Crystal record: Cd2Ge2PSbAs2 (C2)

This crystal was modelled from Cd2Si2PAs3 (C2) by replacing 33.3% of the As by Sb in an ordered pattern, then replacing Si by Ge.

How was it computed?
Our DFT code relaxed the cell in r2SCAN, with our DFT code's soft PAW datasets, plane waves to 500 eV, Gaussian smearing of 0.02 eV. A copy was also relaxed with the hybrid HSE06 (our DFT code) and PBEsol (our DFT code).

Computing times, on virtual CPUs of a shared AMD EPYC server
Method | k-points | One run
r2SCAN (our DFT code) | 5×5×5 | 2.1 min on 1 CPU
PBEsol (our DFT code) | 5×5×5 | 66 s on 1 CPU
MS0 (VASP) | 5×5×5 | not given
HSE12s (VASP) | 3×3×3 | not given
HSE06 (our DFT code) | 3×3×3 | 75 s on 1 CPU
One run is the wall time to compute the 8-atom cell from scratch, at fixed geometry with those k-points, plus any analysis of its bands, orbitals and charges, which differs between methods. Semilocal runs correct the energies, forces and stresses of HSE06 (our DFT code) for a coarse k-mesh, and a single run's time leaves them out.

Spin-orbit coupling is left out of the properties listed below, though the crystal holds Sb. The formation energy's elemental references include orthorhombic P. The HSE06 k-mesh is coarse, which can put its gap about 0.05 eV off.

Where are the atoms?
data_Cd2Ge2PSbAs2
_symmetry_space_group_name_H-M 'C2'
_symmetry_Int_Tables_number 5
_cell_length_a 12.767
_cell_length_b 6.03
_cell_length_c 6.048
_cell_angle_alpha 90
_cell_angle_beta 116.87
_cell_angle_gamma 90
loop_
_atom_site_label
_atom_site_fract_x
_atom_site_fract_y
_atom_site_fract_z
Ge1 0.373 0.0237 0.6077
P1 0 0.7291 0.5
Sb1 0 0.2827 0
As1 0.2502 0.2638 0.7222
Cd1 0.373 0.4869 0.1439

What does the calculation predict?
Property | r2SCAN | HSE06 | PBEsol
Band gap (eV) | 0.19 | 0.55 | n/a
Formation energy (eV/atom) | −0.108 | −0.114 | −0.024
Volume per atom (Å³) | 25.96 | 25.99 | 25.59
Bulk modulus (GPa) | n/a | n/a | 59
Harmonic-mean electron mass (m_e) | n/a | 0.044 | n/a
Harmonic-mean hole mass (m_e) | n/a | 0.09 | n/a

The r2SCAN gap is so narrow that the bands may be crossed or inverted. GLLB-SC in the program GPAW has no result, as it needs a gap in the underlying bands, and they have none.

What is known of its stability?
At 0 K, r2SCAN finds no imaginary vibration at the zone centre.